Relaxed structures: Pt4GeSi

One point defect at a time was put into Pt4GeSi: Ge vacancy; Si-on-Ge antisite. The perfect cell has 24 atoms. Its lattice was held, and the atoms relaxed.

A neutral Ge vacancy in Pt4GeSi (Cmmm), 24-atom cell, relaxed in r2SCAN (VASP):
{"group": "Fmmm", "cell": {"a": 11.218, "b": 11.261, "c": 12.184}, "sites": [["Ge", "4b", 0, 0, 0.5], ["Ge", "8d", 0.25, 0, 0.25], ["Pt", "32p", 0.1217, 0.1241, 0.1201], ["Pt", "32p", 0.1253, 0.1284, 0.3744], ["Si", "8c", 0, 0.25, 0.25], ["Si", "8e", 0.25, 0.25, 0]]}

A neutral Si-on-Ge antisite in Pt4GeSi (Cmmm), 24-atom cell, relaxed in r2SCAN (VASP):
{"group": "Fmmm", "cell": {"a": 11.218, "b": 11.261, "c": 12.184}, "sites": [["Ge", "4b", 0, 0, 0.5], ["Ge", "8d", 0.25, 0, 0.25], ["Pt", "32p", 0.1235, 0.1257, 0.1219], ["Pt", "32p", 0.1253, 0.1284, 0.3743], ["Si", "4a", 0, 0, 0], ["Si", "8c", 0, 0.25, 0.25], ["Si", "8e", 0.25, 0.25, 0]]}

A neutral Si-on-Ge antisite in Pt4GeSi (Cmmm), 24-atom cell, relaxed in PBE (VASP):
{"group": "Fmmm", "cell": {"a": 11.284, "b": 11.335, "c": 12.329}, "sites": [["Ge", "4b", 0, 0, 0.5], ["Ge", "8d", 0.25, 0, 0.25], ["Pt", "32p", 0.1234, 0.1258, 0.1215], ["Pt", "32p", 0.1253, 0.1287, 0.3742], ["Si", "4a", 0, 0, 0], ["Si", "8c", 0, 0.25, 0.25], ["Si", "8e", 0.25, 0.25, 0]]}
